Relaxed structures: PtRu2GaAl2

Films of PtRu2GaAl2 with (100) faces were cut to different thicknesses. Each has the bulk's composition, and bare surfaces. The in-plane lattice was held at the bulk's, and all atoms relaxed.

The (100) surface of PtRu2GaAl2 (Cmmm), 4.2 Å film, relaxed in PBE:
12
Lattice="3.107 0 0 0 12.6845 0 0 0 15.1211" pbc="T T F"
Ga 1.553 0 6.411
Pt 0 6.342 6.448
Al 1.553 4.202 6.495
Al 1.553 8.482 6.495
Ru 0 2.118 6.57
Ru 0 10.567 6.57
Al 1.553 2.14 8.626
Ru 0 4.225 8.551
Ru 0 8.46 8.551
Al 1.553 10.544 8.626
Pt 0 0 8.673
Ga 1.553 6.342 8.71

The (100) surface of PtRu2GaAl2 (Cmmm), 6.4 Å film, relaxed in PBE:
18
Lattice="3.107 0 0 0 12.6845 0 0 0 17.2422" pbc="T T F"
Ga 1.553 0 6.311
Al 1.553 4.124 6.525
Pt 0 6.342 6.53
Al 1.553 8.561 6.525
Ru 0 2.043 6.572
Ru 0 10.642 6.572
Pt 0 0 8.621
Al 1.553 2.142 8.621
Ru 0 4.248 8.621
Ga 1.553 6.342 8.621
Ru 0 8.436 8.621
Al 1.553 10.542 8.621
Ru 0 2.043 10.67
Al 1.553 4.124 10.717
Pt 0 6.342 10.712
Al 1.553 8.561 10.717
Ru 0 10.642 10.67
Ga 1.553 0 10.931

The (100) surface of PtRu2GaAl2 (Cmmm), 8.5 Å film, relaxed in PBE:
24
Lattice="3.107 0 0 0 12.6845 0 0 0 19.3633" pbc="T T F"
Ga 1.553 0 6.318
Al 1.553 4.134 6.525
Pt 0 6.342 6.49
Al 1.553 8.55 6.525
Ru 0 2.051 6.574
Ru 0 10.634 6.574
Al 1.553 2.181 8.611
Ru 0 4.272 8.65
Ga 1.553 6.342 8.598
Ru 0 8.412 8.65
Al 1.553 10.503 8.611
Pt 0 0 8.65
Ru 0 2.07 10.713
Pt 0 6.342 10.713
Ru 0 10.615 10.713
Ga 1.553 0 10.765
Al 1.553 4.161 10.752
Al 1.553 8.524 10.752
Al 1.553 2.208 12.839
Ru 0 4.291 12.789
Ru 0 8.393 12.789
Al 1.553 10.476 12.839
Pt 0 0 12.873
Ga 1.553 6.342 13.046

The (100) surface of PtRu2GaAl2 (Cmmm), 10.6 Å film, relaxed in PBE:
30
Lattice="3.107 0 0 0 12.6845 0 0 0 21.4844" pbc="T T F"
Ga 1.553 0 6.308
Al 1.553 4.134 6.53
Pt 0 6.342 6.492
Al 1.553 8.55 6.53
Ru 0 2.048 6.573
Ru 0 10.636 6.573
Pt 0 0 8.635
Al 1.553 2.179 8.617
Ga 1.553 6.342 8.608
Al 1.553 10.505 8.617
Ru 0 4.27 8.652
Ru 0 8.415 8.652
Ga 1.553 0 10.742
Ru 0 2.055 10.742
Al 1.553 4.132 10.742
Pt 0 6.342 10.742
Al 1.553 8.552 10.742
Ru 0 10.629 10.742
Pt 0 0 12.85
Ru 0 4.27 12.832
Ru 0 8.415 12.832
Al 1.553 2.179 12.868
Ga 1.553 6.342 12.876
Al 1.553 10.505 12.868
Ru 0 2.048 14.912
Ru 0 10.636 14.912
Al 1.553 4.134 14.954
Pt 0 6.342 14.992
Al 1.553 8.55 14.954
Ga 1.553 0 15.177
